Computed properties of Sc4FeSeS2 (P2/m)

This crystal was modelled from Sc4GaSeS2 (P2/m) by replacing Ga by Fe.

Method
Our DFT code relaxed the cell in r2SCAN, with our DFT code's soft PAW datasets, plane waves to 500 eV, Gaussian smearing of 0.1 eV. A copy was also relaxed with the hybrid HSE06 (our DFT code), PBEsol (our DFT code) and the machine-learned potential SevenNet-l3i5.

Computing times, on virtual CPUs of a shared Intel Xeon server
Method | k-points | One run
r2SCAN (our DFT code) | 7×11×7 | 3.5 min on 1 CPU
PBEsol (our DFT code) | 7×11×7 | 2.6 min on 1 CPU
r2SCAN+rVV10 (our DFT code) | 7×11×7 | 1.9 min on 1 CPU
HSE06 (our DFT code) | 6×9×6 | 96 s on 6 CPUs
HSE12s (our DFT code) | 6×9×6 | 1.7 min on 6 CPUs
SevenNet-l3i5 | n/a | under 1 s on 1 CPU
One run is the wall time to compute the 8-atom cell from scratch, at fixed geometry with those k-points, plus any analysis of its bands, orbitals and charges, which differs between methods.

The properties listed below are for a state with no moment on Fe. The formation energy's elemental references include the S8 molecule. HSE06 tends to make a metal's bands too wide and its moments too large, so a GGA is often nearer to measurement. The density of states is a broadened average over interpolated bands, and can be 20% or more from the value at the Fermi level itself.

Properties
Property | r2SCAN | HSE06 | PBEsol | SevenNet-l3i5
Formation energy (eV/atom) | −1.402 | −1.288 | −1.333 | −1.294
Volume per atom (Å³) | 18.79 | 18.72 | 18.01 | 18.81
Bulk modulus (GPa) | 87 | n/a | 90 | 79
Density of states at E_F (states/eV per atom) | 0.16 | 0.07 | 0.34 | n/a
Shear modulus (GPa) | 56 | n/a | 52 | 37
Debye temperature from elasticity (K) | 453 | n/a | 437 | 370

It has no band gap in r2SCAN, and the states at the Fermi level are mainly Sc d and Fe d. It has none in HSE06 or HSE12s either. VdW-DF2 in the program VASP disagrees on the volume per atom, giving 20.16 Å³.

Stability
At 0 K, PBEsol finds no imaginary vibration at the zone centre, though SevenNet-l3i5 finds it unstable, with imaginary vibration in a supercell of 64 atoms (down to 82i cm⁻¹).

Structure
The crystal is monoclinic (P2/m). Its primitive cell in fractional coordinates:
a, b, c = 6.678, 3.537, 6.626 Å; α, β, γ = 90°, 106.22°, 90°
S 0 0.5 0.5
S 0.5 0 0.5
Sc 0.1996 0 0.7862
Sc 0.8004 0 0.2138
Sc 0.2556 0.5 0.2638
Sc 0.7444 0.5 0.7362
Fe 0 0 0
Se 0.5 0.5 0